Crystal record: MnHgVO4 (Cmcm)

The starting structure is that of LiMnVO4 (Cmcm), with Li replaced by Hg.

VASP relaxed the atoms and the lattice in PBE+U, with PBE PAW potentials (O, V_pv, Mn_pv, Hg), a 520 eV cutoff, Gaussian smearing of 0.05 eV, U = 3.25 eV on V d, U = 3.9 eV on Mn d and 4×4×3 k-points along the computed cell's own vectors. r2SCAN was run once at that geometry, with no U, from the same starting spins. The spins are collinear and spin–orbit coupling is left out, so no moment has an orbital part. An atom's moment is the part within a sphere round it, so the atoms' moments needn't add up to the cell's. In a test, such moments on V to Ni lay typically 0.2 to 0.4 μB from measured ordered moments. In a test, a search of spin orders like the one below ended with antiparallel spins for three in four known antiferromagnets, and with parallel ones for seven in eight ferromagnets.

Computing times, on virtual CPUs of a shared Intel Xeon server
Method | k-points | Work | Runs | Total CPU time
PBE+U (VASP) | 4×4×3 | 1 cell of 28 atoms, relaxed | 9 | 5.7 h
r2SCAN (VASP) | 4×4×3 | 1 cell of 28 atoms, fixed geometry | 1 | 2.6 h
A total includes any relaxation, mostly from another method's geometry, and further runs for band edges, spin states, other properties or references, whose cells and meshes can differ.

The PBE+U formation energy is against the pure elements, each relaxed by the same method but with no U on V or Mn. It includes the fitted corrections of Wang et al. (2021) that the Materials Project uses: −0.687 eV for each O, −1.700 eV for each V and −1.668 eV for each Mn. In a test on known compounds, such values lay typically 0.05 eV per atom from measured enthalpies, and over 0.18 in one case of ten. It doesn't show whether the crystal is stable against other compounds.

The crystal is orthorhombic (Cmcm). Its 28-atom cell in POSCAR format:
MnHgVO4
1.0
6.04 0 0
0 0 6.7874
0 -9.3765 0
O V Mn Hg
16 4 4 4
Direct
0.7434 0.75 0.0334
0.2566 0.25 0.9666
0.7434 0.25 0.9666
0.2566 0.75 0.0334
0.5 0.0491 0.2335
0.5 0.5491 0.7665
0.5 0.9509 0.7665
0.5 0.4509 0.2335
0.2434 0.75 0.5334
0.7566 0.25 0.4666
0.2434 0.25 0.4666
0.7566 0.75 0.5334
0 0.0491 0.7335
0 0.5491 0.2665
0 0.9509 0.2665
0 0.4509 0.7335
0.5 0.25 0.3656
0.5 0.75 0.6344
0 0.25 0.8656
0 0.75 0.1344
0.5 0 0
0.5 0.5 0
0 0 0.5
0 0.5 0.5
0.5 0.25 0.704
0.5 0.75 0.296
0 0.25 0.204
0 0.75 0.796

Spin moments in μB, in the same order of atoms:
PBE+U: 0.02 0.02 0.02 0.02 −0.02 −0.02 −0.02 −0.02 −0.02 −0.02 −0.02 −0.02 0.02 0.02 0.02 0.02 1.01 1.01 −1.01 −1.01 −4.61 −4.61 4.61 4.61 0.03 0.03 −0.03 −0.03
r2SCAN: 0.01 0.01 0.01 0.01 −0.02 −0.02 −0.02 −0.02 −0.01 −0.01 −0.01 −0.01 0.02 0.02 0.02 0.02 0.94 0.94 −0.94 −0.94 −4.51 −4.51 4.51 4.51 0.04 0.04 −0.04 −0.04

Net spin moment of the 28-atom cell: PBE+U gives 0.00 μB, r2SCAN gives 0.00 μB
Formation energy: PBE+U gives −1.759 eV/atom
Volume: PBE+U gives 13.73 Å³ per atom

In PBE+U the state given has antiparallel spins that cancel, and a gap at the computed k-points. Its spins started with sizes of 3 μB on V and 5 μB on Mn. The cell was doubled to hold this order. The crystal was first relaxed from a start with parallel spins, and two other patterns of signs were then tried at that geometry. The lower lay 4 meV per atom of Mn or V below the first state, so it was relaxed in its turn and is the one given. The first had parallel spins, with a net moment of 24.00 μB for this cell. So small a difference leaves the true order open. The relaxation kept the symmetry of the atoms and their starting spins. Any distortions of under 0.02 Å were then averaged out.